Relaxed structures: CoCu

Biaxial strain was applied to CoCu in the (10-10) plane. Positive strain is tensile. The atoms and the rest of the lattice relaxed, so that the only stress is the imposed one.

CoCu (P-6m2), -1.6% biaxial strain in the (10-10) plane, spin-polarized, relaxed in PBE (VASP):
{"group": "Amm2", "cell": {"a": 4.195, "b": 2.454, "c": 4.377}, "sites": [["Co", "2a", 0, 0, 0.0039], ["Cu", "2b", 0.5, 0, 0.3295]]}

CoCu (P-6m2), -0.8% biaxial strain in the (10-10) plane, spin-polarized, relaxed in PBE (VASP):
{"group": "Amm2", "cell": {"a": 4.229, "b": 2.474, "c": 4.347}, "sites": [["Co", "2a", 0, 0, 0.002], ["Cu", "2b", 0.5, 0, 0.3313]]}

CoCu (P-6m2), +0.8% biaxial strain in the (10-10) plane, spin-polarized, relaxed in PBE (VASP):
{"group": "Amm2", "cell": {"a": 4.298, "b": 2.514, "c": 4.293}, "sites": [["Co", "2a", 0, 0, 0.0021], ["Cu", "2b", 0.5, 0, 0.6646]]}

CoCu (P-6m2), +1.6% biaxial strain in the (10-10) plane, spin-polarized, relaxed in PBE (VASP):
{"group": "Amm2", "cell": {"a": 4.332, "b": 2.534, "c": 4.268}, "sites": [["Co", "2a", 0, 0, 0.0042], ["Cu", "2b", 0.5, 0, 0.6625]]}

CoCu (P-6m2), +1.6% biaxial strain in the (10-10) plane, other dimensions held, spin-polarized, relaxed in PBE (VASP):
{"group": "Amm2", "cell": {"a": 4.332, "b": 2.534, "c": 4.319}, "sites": [["Co", "2a", 0, 0, 0.0023], ["Cu", "2b", 0.5, 0, 0.6643]]}
